Computed properties of Fe5W3 (Im-3m)

This crystal was built from W (Im-3m) by replacing 62.5% of the W by Mo in an ordered pattern, then replacing Mo by Fe.

The geometry is from PBE (Quantum ESPRESSO, 50 Ry cutoff) under symmetry constraints. Values from the machine-learned potential PET-OMat-S follow a separate relaxation.

Computing times, on virtual CPUs of a shared server
Method | k-points | One run
PBE (Quantum ESPRESSO) | 9×9×9 | 3.2 min on 8 CPUs
PET-OMat-S | n/a | under 1 s on 1 CPU
One run is the wall time to compute the 8-atom cell from scratch, at fixed geometry with those k-points, plus any analysis of its bands, orbitals and charges, which differs between methods.

The density of states is a broadened average over interpolated bands, and can be 20% or more from the value at the Fermi level itself. Bulk Fe5W3 was computed with parallel spins. At its relaxed geometry under PBE, one antiparallel start ends about 120 meV per magnetic atom higher, and no other order was tried.

data_Fe5W3
_symmetry_space_group_name_H-M 'Im-3m'
_symmetry_Int_Tables_number 229
_cell_length_a 5.944
_cell_length_b 5.944
_cell_length_c 5.944
_cell_angle_alpha 90
_cell_angle_beta 90
_cell_angle_gamma 90
loop_
_atom_site_label
_atom_site_fract_x
_atom_site_fract_y
_atom_site_fract_z
Fe1 0.25 0.25 0.25
W1 0 0 0.5
Fe2 0 0 0

Formation energy (eV/atom): PBE gives 0.162, PET-OMat-S gives 0.145
Spin moment per atom (μB): PBE gives 1.12
Volume per atom (Å³): PBE gives 13.13, PET-OMat-S gives 13.04
Bulk modulus (GPa): PET-OMat-S gives 213
Density of states at E_F (states/eV per atom): PBE gives 1.01

It has no band gap in PBE, and the states at the Fermi level are mainly Fe d and W d.

At 0 K, PET-OMat-S finds no imaginary vibration in a supercell of 64 atoms. In PBE it is unstable against its elements.